Relaxed structures: Sr2MoO4

Biaxial strain was applied to Sr2MoO4 in the (001) plane. Positive strain is tensile. The atoms and the rest of the lattice relaxed, so that the only stress is the imposed one.

Sr2MoO4 (I4/mmm), -3% biaxial strain in the (001) plane, relaxed in PBEsol (VASP):
{"group": "I4/mmm", "cell": {"a": 3.762, "c": 13.108}, "sites": [["Mo", "2a", 0, 0, 0], ["O", "4c", 0, 0.5, 0], ["O", "4e", 0, 0, 0.163], ["Sr", "4e", 0, 0, 0.3491]]}

Sr2MoO4 (I4/mmm), -1.5% biaxial strain in the (001) plane, relaxed in PBEsol (VASP):
{"group": "I4/mmm", "cell": {"a": 3.821, "c": 12.974}, "sites": [["Mo", "2a", 0, 0, 0], ["O", "4c", 0, 0.5, 0], ["O", "4e", 0, 0, 0.1632], ["Sr", "4e", 0, 0, 0.35]]}

Sr2MoO4 (I4/mmm), +1.5% biaxial strain in the (001) plane, relaxed in PBEsol (VASP):
{"group": "I4/mmm", "cell": {"a": 3.937, "c": 12.705}, "sites": [["Mo", "2a", 0, 0, 0], ["O", "4c", 0, 0.5, 0], ["O", "4e", 0, 0, 0.1636], ["Sr", "4e", 0, 0, 0.3524]]}

Sr2MoO4 (I4/mmm), +3% biaxial strain in the (001) plane, relaxed in PBEsol (VASP):
{"group": "I4/mmm", "cell": {"a": 3.995, "c": 12.546}, "sites": [["Mo", "2a", 0, 0, 0], ["O", "4c", 0, 0.5, 0], ["O", "4e", 0, 0, 0.1636], ["Sr", "4e", 0, 0, 0.3542]]}

Sr2MoO4 (I4/mmm), +3% biaxial strain in the (001) plane, other dimensions held, relaxed in PBEsol (VASP):
{"group": "I4/mmm", "cell": {"a": 3.995, "c": 12.846}, "sites": [["Mo", "2a", 0, 0, 0], ["O", "4c", 0, 0.5, 0], ["O", "4e", 0, 0, 0.1624], ["Sr", "4e", 0, 0, 0.353]]}
